Relaxed structures from a DFT study of Cu on Ga's site in GaP (F-43m)

They can include metastable forms and reference structures, such as a clean host or a free molecule. Learned potentials proposed many of the starting structures, and made any amorphous part.

A periodic cell (CuGa26P27, charge -1, net moment 1 μB), relaxed in DD-RSH-CAM:
54
Lattice="-8.178 0 8.178 0 8.178 8.178 -8.178 8.178 0" pbc="T T T"
P -4.094 4.09 4.09
P -6.817 6.826 4.073
P -9.534 9.549 4.07
Ga -5.457 5.471 5.449
Ga -8.181 8.184 5.441
Ga -10.91 10.891 5.448
P -6.81 4.092 6.806
P -9.547 6.819 6.812
P -4.079 6.824 6.81
P -12.292 9.549 6.819
P -6.809 9.546 6.805
P -9.548 12.262 6.807
Cu -8.177 0.004 8.178
Ga -8.178 5.451 8.172
Ga -10.918 8.187 8.175
Ga -5.447 8.181 8.175
Ga -13.65 10.91 8.208
Ga -8.181 10.905 8.173
Ga -10.887 13.645 8.188
P -9.545 4.099 9.543
P -12.284 6.825 9.537
P -6.817 6.817 9.543
P -9.55 9.547 9.545
P -4.074 9.546 9.53
P -15.002 9.55 9.537
P -12.261 12.28 9.529
P -6.816 12.264 9.541
P -9.511 14.992 9.511
Ga -8.151 2.734 10.886
Ga -10.913 5.467 10.898
Ga -13.648 8.219 10.886
Ga -8.18 8.186 10.912
Ga -10.918 10.914 10.911
Ga -5.452 10.896 10.898
Ga -13.626 13.629 10.907
Ga -8.197 13.641 10.888
Ga -10.876 16.337 10.872
P -9.545 6.818 12.27
P -12.267 9.533 12.269
P -6.82 9.553 12.279
P -15.006 12.28 12.27
P -9.537 12.274 12.261
P -12.269 15.01 12.263
Ga -10.884 8.214 13.643
Ga -13.624 10.917 13.616
Ga -8.211 10.907 13.643
Ga -16.346 13.643 13.643
Ga -10.913 13.63 13.621
Ga -13.663 16.336 13.654
P -9.536 9.548 14.997
P -12.271 12.275 14.998
P -15.026 14.991 15.018
Ga -10.887 10.909 16.326
Ga -13.649 13.641 16.335

A periodic cell (CuGa26P27, charge -2), relaxed in DD-RSH-CAM:
54
Lattice="-8.178 0 8.178 0 8.178 8.178 -8.178 8.178 0" pbc="T T T"
P -4.088 4.096 4.087
P -6.817 6.817 4.068
P -9.546 9.549 4.073
Ga -8.179 8.181 5.434
Ga -5.457 5.47 5.454
Ga -10.897 10.908 5.458
P -6.807 4.078 6.808
P -9.54 6.811 6.814
P -4.069 6.815 6.816
P -12.28 9.549 6.811
P -6.811 9.543 6.813
P -9.541 12.288 6.815
Ga -8.179 5.431 8.18
Ga -10.92 8.18 8.177
Ga -5.433 8.181 8.179
Ga -13.664 10.874 8.227
Ga -8.178 10.922 8.178
Ga -10.874 13.662 8.232
Cu -8.175 16.343 8.18
P -12.287 6.818 9.539
P -6.813 6.812 9.542
P -15.047 9.498 9.485
P -9.543 9.543 9.545
P -4.073 9.55 9.547
P -12.267 12.261 9.53
P -6.815 12.29 9.54
P -9.512 15.041 9.509
P -9.55 4.075 9.55
Ga -10.9 5.473 10.899
Ga -13.67 8.237 10.864
Ga -8.177 8.179 10.923
Ga -16.306 10.873 10.869
Ga -10.917 10.911 10.923
Ga -5.461 10.908 10.896
Ga -13.624 13.611 10.911
Ga -8.234 13.665 10.871
Ga -10.883 16.312 10.882
P -9.54 6.816 12.289
P -12.265 9.515 12.268
P -6.811 9.548 12.283
P -15.005 12.261 12.267
P -9.523 12.261 12.271
P -12.266 14.988 12.268
Ga -13.612 10.91 13.615
Ga -10.909 13.609 13.624
Ga -10.864 8.236 13.672
Ga -8.227 10.871 13.668
Ga -16.301 13.663 13.661
Ga -13.651 16.312 13.652
P -12.264 12.261 15.009
P -15.023 15.041 15.022
P -9.481 9.49 15.053
Ga -10.867 10.87 16.306
Ga -13.661 13.665 16.3

A periodic cell (CuGa26P27), relaxed in DD-RSH-CAM:
54
Lattice="-8.178 0 8.178 0 8.178 8.178 -8.178 8.178 0" pbc="T T T"
Ga -2.686 0.03 2.676
P -4.098 4.085 4.087
P -6.81 6.815 4.076
P -9.527 9.542 4.076
Ga -2.747 2.713 5.441
Ga -8.176 8.173 5.443
Ga -5.514 0.03 5.497
Ga -10.914 5.468 5.45
Ga -5.464 5.459 5.453
Ga -0.018 5.456 5.453
P -6.827 4.077 6.816
P -9.546 6.82 6.818
P -4.085 6.814 6.799
P -12.291 9.538 6.836
P -6.816 9.538 6.807
P -9.558 12.237 6.803
Ga -5.491 2.729 8.22
Ga -8.188 5.448 8.179
Ga -2.723 5.459 8.167
Ga -10.922 8.174 8.189
Ga -5.451 8.173 8.165
Ga -8.188 10.896 8.177
Ga -5.474 13.636 8.182
Cu -8.184 16.35 8.18
P -9.551 4.074 9.541
P -6.826 6.819 9.536
P -15.053 9.486 9.495
P -9.557 9.539 9.548
P -4.084 9.541 9.516
P -6.818 12.24 9.548
P -12.275 12.273 9.547
P -9.493 14.957 9.49
P -12.292 6.817 9.552
Ga -10.915 5.462 10.896
Ga -5.458 5.47 10.905
Ga -13.667 8.237 10.879
Ga -8.198 8.172 10.911
Ga -16.319 10.909 10.875
Ga -10.925 10.907 10.916
Ga -5.452 10.894 10.909
Ga -8.182 13.633 10.899
P -9.567 6.813 12.275
P -12.274 9.524 12.269
P -6.848 9.543 12.274
P -14.992 12.272 12.268
P -9.557 12.271 12.266
P -12.275 15.015 12.268
Ga -13.625 10.908 13.619
Ga -10.883 8.235 13.656
Ga -8.234 10.905 13.658
P -9.493 9.481 15.04
P -12.275 12.273 14.987
P -15.062 14.956 15.04
Ga -10.88 10.902 16.308
